Rb2K2Sr3CaSb4 (Fmm2)

This crystal was modelled from RbKCa2Sb2 (P4mm) by replacing 75% of the Ca by Sr in an ordered pattern.

r2SCAN: meta-GGA DFT (our DFT code), gave the structure
PBEsol: plane-wave DFT (our DFT code), relaxed for itself
DD-r2SCANH+SOC: dielectric-dependent hybrid DFT (our DFT code), at the r2SCAN geometry
PET-OMat-S: machine-learned potential, relaxed for itself

Computing times, on virtual CPUs of a shared AMD EPYC server
Method | k-points | One run
r2SCAN (our DFT code) | 4×4×4 | 2.3 min on 1 CPU
PBEsol (our DFT code) | 4×4×4 | 1.8 min on 1 CPU
r2SCAN+D3(BJ) (our DFT code) | 4×4×4 | 83 s on 1 CPU
HSE06 (VASP) | 2×2×2 | not given
DD-r2SCANH+SOC (our DFT code) | 2×2×2 | 2.6 min on 6 CPUs
PET-OMat-S | n/a | under 1 s on 1 CPU
One run is the wall time to compute the 12-atom cell from scratch, at fixed geometry with those k-points, plus any analysis of its bands, orbitals and charges, which differs between methods. One run of DD-r2SCANH+SOC (our DFT code) leaves out the run for its permittivity.

DD-r2SCANH is a dielectric-dependent global hybrid on r2SCAN, whose share of exact exchange is 1/ε∞. By the cell's electronic permittivity in r2SCAN, 1/ε∞ is 18.5%.

{"space_group": "Fmm2 (No. 42)", "abc_angstrom": [11.202, 11.205, 16.863], "angles": [90, 90, 90], "sites": [["K", "8d", 0.221, 0, 0.1208], ["Sr", "8b", 0.25, 0.25, 0.4324], ["Sr", "4a", 0, 0, 0.4351], ["Ca", "4a", 0, 0, 0.9304], ["Rb", "8c", 0, 0.2672, 0.2465], ["Sb", "8c", 0, 0.2396, 0.0327], ["Sb", "8d", 0.2547, 0, 0.3306]]}

At 0 K, r2SCAN finds no imaginary vibration at the zone centre.

Property | Method and value
Band gap (eV) | r2SCAN gives 1.70, PBEsol gives 1.23, DD-r2SCANH+SOC gives 2.40
Formation energy (eV/atom) | r2SCAN gives −0.962, PBEsol gives −0.765, PET-OMat-S gives −0.763
Volume per atom (Å³) | r2SCAN gives 44.10, PBEsol gives 42.51, PET-OMat-S gives 44.60
Bulk modulus (GPa) | PBEsol gives 16, PET-OMat-S gives 15
Harmonic-mean electron mass (m_e) | r2SCAN gives 0.255, PBEsol gives 0.222
Harmonic-mean hole mass (m_e) | r2SCAN gives 1.06, PBEsol gives 0.91
Mean electronic permittivity | r2SCAN gives 5.42

In r2SCAN the gap is indirect; the valence edge is mainly Sb p.